Crystal record: YPtSn2 (P4/mmm)

YPtSn2 was built from LuPtIn2 (P4/mmm; itself made from LuIn3 by substitution) by replacing In by Sn, then replacing Lu by Y.

How was it computed?
We optimised the atoms and lattice with plane-wave PBEsol in VASP, keeping the symmetry. For comparison we relaxed it with the machine-learned potential MACE-MPA-0.

Computing times, on virtual CPUs of a shared server
Method | k-points | One run
PBEsol (VASP) | 9×9×10 | 53 s on 2 CPUs
MACE-MPA-0 | n/a | under 1 s on 1 CPU
One run is the wall time to compute the 4-atom cell from scratch, at fixed geometry with those k-points, plus any analysis of its bands, orbitals and charges, which differs between methods.

A machine-learned potential finds that this structure, once disturbed, distorts and gains at least 79 meV per atom. The density of states is a broadened average over interpolated bands, and can be 20% or more from the value at the Fermi level itself. In a related crystal, the mean Fermi velocity still moved on a denser k-mesh. The Fermi velocity is from interpolated bands, which at times puts it 10 to 20% too low.

Where are the atoms?
Tetragonal, P4/mmm (No. 123), with a = 4.439 Å, c = 4.305 Å
Sn 2e (0, 1/2, 1/2)
Y 1a (0, 0, 0)
Pt 1c (1/2, 1/2, 0)

What is known of its stability?
At 0 K, local-orbital PBE in the program CP2K finds no imaginary vibration at the zone centre, though MACE-MPA-0 finds it unstable, with imaginary vibration in a supercell of 64 atoms (down to 62i cm⁻¹).

What does the calculation predict?
Property | Method and value
Formation energy (eV/atom) | PBEsol gives −0.675, MACE-MPA-0 gives −0.623
Volume per atom (Å³) | PBEsol gives 21.21, MACE-MPA-0 gives 22.28
Bulk modulus (GPa) | MACE-MPA-0 gives 87
Density of states at E_F (states/eV per atom) | PBEsol gives 0.50
Shear modulus (GPa) | MACE-MPA-0 gives 29
Debye temperature from elasticity (K) | MACE-MPA-0 gives 206
Highest phonon at Γ (cm⁻¹) | MACE-MPA-0 gives 183
Mean Fermi velocity (10⁵ m/s) | PBEsol gives 6.4

It has no band gap in PBEsol, and the states at the Fermi level are mainly Pt d, Sn p and Y d.